Computed properties of RhAg2Au6 (Immm)

RhAg2Au6 was modelled from RhAu8 (I4/mmm) by replacing 25% of the Au by Ag in an ordered pattern.

Structure relaxed by r2SCAN in the program VASP. Relaxed separately: PBEsol (GPAW) and the machine-learned potential PET-OMat-S.

Computing times, on virtual CPUs of a shared Intel Xeon server
Method | k-points | One run
r2SCAN (VASP) | 8×8×8 | not given
r2SCAN (GPAW) | 8×8×8 | 7.4 min on 8 CPUs
PBEsol (GPAW) | 8×8×8 | 2.4 min on 8 CPUs
PET-OMat-S | n/a | under 1 s on 1 CPU
One run is the wall time to compute the 9-atom cell from scratch, at fixed geometry with those k-points, plus any analysis of its bands, orbitals and charges, which differs between methods.

The density of states is a broadened average over interpolated bands, and can be 20% or more from the value at the Fermi level itself.

Formation energy (eV/atom): r2SCAN gives 0.013, PBEsol gives 0.029, PET-OMat-S gives 0.007
Volume per atom (Å³): r2SCAN gives 17.02, PBEsol gives 16.69, PET-OMat-S gives 17.43
Bulk modulus (GPa): PET-OMat-S gives 132
Density of states within 0.4 eV of E_F (states/eV per atom): r2SCAN gives 0.50, PBEsol gives 0.54

It has no band gap in r2SCAN, and the states at the Fermi level are mainly Rh d and Au d.

At 0 K, PET-OMat-S finds no imaginary vibration in a supercell of 72 atoms. Its r2SCAN energy of mixing from RhAu8 and RhAg8 in the I4/mmm structure is −46 meV/atom.

Orthorhombic, Immm (No. 71), with a = 4.091 Å, b = 8.631 Å, c = 8.677 Å
Rh 2a (0, 0, 0)
Au 8l (0, 0.336, 0.335), 4g (0, 0.331, 0)
Ag 4i (0, 0, 0.332)